Crystal record: LiCo2VO6 (C2/m)

The starting structure is that of LiCo3O6 (C2/m), with the Co on one of its sites replaced by V.

VASP relaxed the atoms and the lattice in PBE+U, with PBE PAW potentials (Li_sv, O, V_pv, Co), a 520 eV cutoff, Gaussian smearing of 0.05 eV, U = 3.25 eV on V d, U = 3.32 eV on Co d and 6×6×5 k-points along the computed cell's own vectors. r2SCAN was run once at that geometry, with no U, from the same starting spins. The spins are collinear and spin–orbit coupling is left out, so no moment has an orbital part. An atom's moment is the part within a sphere round it, so the atoms' moments needn't add up to the cell's.

Computing times, on virtual CPUs of a shared Intel Xeon server
Method | k-points | Work | Runs | Total CPU time
PBE+U (VASP) | 6×6×5 | 1 cell of 10 atoms, relaxed | 24 | 5.7 h
r2SCAN (VASP) | 6×6×5 | 1 cell of 10 atoms, fixed geometry | 1 | 17 min
A total includes any relaxation, mostly from another method's geometry, and further runs for band edges, spin states, other properties or references, whose cells and meshes can differ.

A machine-learned potential finds that the relaxed structure, once disturbed, distorts and gains about 8 meV per atom or more. The PBE+U formation energy is against the pure elements, each relaxed by the same method but with no U on V or Co. It includes the fitted corrections of Wang et al. (2021) that the Materials Project uses: −0.687 eV for each O, −1.700 eV for each V and −1.638 eV for each Co. In a test on known compounds, such values lay typically 0.05 eV per atom from measured enthalpies, and over 0.18 in one case of ten. It doesn't show whether the crystal is stable against other compounds.

Property | Method and value
Net spin moment of the 10-atom cell | PBE+U gives 0.00 μB, r2SCAN gives 0.00 μB
Formation energy | PBE+U gives −1.781 eV/atom
Volume | PBE+U gives 10.50 Å³ per atom

In PBE+U the state given has no atom with a moment of 0.1 μB or more, and a gap at the computed k-points. Its spins started with sizes of 3 μB on V and 0.6 μB on Co. The crystal was first relaxed from a start with parallel spins, and two other patterns of signs were then tried at that geometry. Both ended with much the same moments as the first. An order that wasn't tried may lie lower. The same was done from high starting moments on Co, which ended 114 meV per atom higher, with up to 3.0 μB on Co. The relaxation kept the symmetry of the atoms and their starting spins. Any distortions of under 0.02 Å were then averaged out.

The crystal is monoclinic (C2/m). Its 10-atom cell in POSCAR format:
LiCo2VO6
1.0
2.448 -4.2383 0.0919
2.448 4.2383 0.0919
-1.4432 0 5.0062
Li O V Co
1 6 1 2
Direct
0.5 0.5 0
0.0562 0.3814 0.699
0.9438 0.6186 0.301
0.6186 0.9438 0.301
0.3814 0.0562 0.699
0.286 0.286 0.3006
0.714 0.714 0.6994
0 0 0.5
0.3323 0.6677 0.5
0.6677 0.3323 0.5

Spin moments in μB, in the same order of atoms:
PBE+U: 0.00 0.00 0.00 0.00 0.00 0.00 0.00 0.00 0.00 0.00
r2SCAN: 0.00 0.00 0.00 0.00 0.00 0.00 0.00 0.00 0.00 0.00